Computed properties of IrAgCuAl9 (P4mm)

The starting structure is that of CuAl3 (Pm-3m), with 1/3 of the Cu replaced by Ir and 1/3 of the Cu replaced by Ag in one ordered arrangement.

GPAW relaxed the cell in PBEsol, with GPAW's PBE PAW data sets, plane waves to 550 eV, Gaussian smearing of 0.1 eV. A copy was also relaxed with the machine-learned potential MACE-MPA-0.

Computing times, on virtual CPUs of a shared server
Method | k-points | One run
PBEsol (GPAW) | 9×9×3 | 2 min on 2 CPUs
rSCAN (Quantum ESPRESSO) | 9×9×3 | not given
MACE-MPA-0 | n/a | under 1 s on 1 CPU
One run is the wall time to compute the 12-atom cell from scratch, at fixed geometry with those k-points, plus any analysis of its bands, orbitals and charges, which differs between methods.

The density of states is a broadened average over interpolated bands, and can be 20% or more from the value at the Fermi level itself. The k-mesh alone can make changes of about 3% in the density of states, so its trend here is hardly resolved.

Method | Formation energy (eV/atom) | Volume per atom (Å³) | Bulk modulus (GPa) | Density of states within 0.4 eV of E_F (states/eV per atom)
PBEsol | −0.148 | 15.15 | n/a | 0.34
MACE-MPA-0 | −0.148 | 15.22 | 104 | n/a

It has no band gap in PBEsol.

At 0 K, MACE-MPA-0 finds no imaginary vibration in a supercell of 48 atoms.

The crystal is tetragonal, P4mm (No. 99), with a = 3.931 Å, c = 11.766 Å. Its sites are Al 2c (0, 1/2, 0.1751), 1b (1/2, 1/2, 0.9967), 2c (0, 1/2, 0.5038), 1b (1/2, 1/2, 0.3407), 2c (0, 1/2, 0.8211), 1b (1/2, 1/2, 0.6627); Cu 1a (0, 0, 0.3408); Ag 1a (0, 0, 0.9949); Ir 1a (0, 0, 0.6644).